Crystal record: Bi2Mn4O11 (C2/m)

The starting structure is that of Bi2Ti4O11 (C2/m), with Ti replaced by Mn.

Method
VASP relaxed the atoms and the lattice in PBE+U, with PBE PAW potentials (O, Mn_pv, Bi), a 520 eV cutoff, Gaussian smearing of 0.05 eV, U = 3.9 eV on Mn d and 6×6×6 k-points along the computed cell's own vectors. r2SCAN was run once at that geometry, with no U, from the same starting spins. The spins are collinear and spin–orbit coupling is left out, so no moment has an orbital part. An atom's moment is the part within a sphere round it, so the atoms' moments needn't add up to the cell's. In a test, such moments on V to Ni lay typically 0.2 to 0.4 μB from measured ordered moments. In a test, a search of spin orders like the one below ended with antiparallel spins for three in four known antiferromagnets, and with parallel ones for seven in eight ferromagnets.

Computing times, on virtual CPUs of a shared server
Method | k-points | Work | Runs | Total CPU time
PBE+U (VASP) | 6×6×6 | 1 cell of 17 atoms, relaxed | 6 | 3.6 h
r2SCAN (VASP) | 6×6×6 | 1 cell of 17 atoms, fixed geometry | 1 | 81 min
A total includes any relaxation, mostly from another method's geometry, and further runs for band edges, spin states, other properties or references, whose cells and meshes can differ.

A machine-learned potential finds that the relaxed structure, once disturbed, distorts and gains about 14 meV per atom or more. The PBE+U formation energy is against the pure elements, each relaxed by the same method but with no U on Mn. It includes the fitted corrections of Wang et al. (2021) that the Materials Project uses: −0.687 eV for each O and −1.668 eV for each Mn. In a test on known compounds, such values lay typically 0.05 eV per atom from measured enthalpies, and over 0.18 in one case of ten. It doesn't show whether the crystal is stable against other compounds.

Structure
The crystal is monoclinic (C2/m). Its 17-atom cell in JSON:
{"lattice_angstrom": [[0.0, -3.7561, 0.0], [-7.0723, 1.8781, 0.0821], [-0.3597, 1.8781, -7.352]], "species": ["O", "O", "O", "O", "O", "O", "O", "O", "O", "O", "O", "Mn", "Mn", "Mn", "Mn", "Bi", "Bi"], "fractional": [[0.7101, 0.3613, 0.0589], [0.2899, 0.6387, 0.9411], [0.6006, 0.8759, 0.3252], [0.3994, 0.1241, 0.6748], [0.4339, 0.5337, 0.3342], [0.5661, 0.4663, 0.6658], [0.7989, 0.8475, 0.7503], [0.2011, 0.1525, 0.2497], [0.1497, 0.7355, 0.5638], [0.8503, 0.2645, 0.4362], [0.5, 0.0, 0.0], [0.6185, 0.7078, 0.5293], [0.3815, 0.2922, 0.4707], [0.6688, 0.1199, 0.2176], [0.3312, 0.8801, 0.7824], [0.0951, 0.3337, 0.8565], [0.9049, 0.6663, 0.1435]]}

Spin moments in μB, in the same order of atoms:
PBE+U: −0.04 0.04 −0.07 0.07 0.00 0.00 0.02 −0.02 −0.01 0.01 0.00 3.05 −3.05 3.01 −3.01 0.00 0.00
r2SCAN: −0.02 0.02 0.01 −0.01 0.01 −0.01 0.00 0.00 0.02 −0.02 0.00 2.81 −2.81 2.77 −2.77 0.00 0.00

Results
Property | Method and value
Net spin moment of the 17-atom cell | PBE+U gives 0.00 μB, r2SCAN gives 0.00 μB
Formation energy | PBE+U gives −1.712 eV/atom
Volume | PBE+U gives 11.50 Å³ per atom

In PBE+U the state given has antiparallel spins that cancel, and a gap at the computed k-points. Its spins started with sizes of 5 μB on Mn. The crystal was first relaxed from a start with parallel spins, and two other patterns of signs were then tried at that geometry. The lower lay 5 meV per atom of Mn below the first state, so it was relaxed in its turn and is the one given. The first had parallel spins, with a net moment of 12.00 μB for this cell. So small a difference leaves the true order open. The relaxation kept the symmetry of the atoms and their starting spins. Any distortions of under 0.02 Å were then averaged out.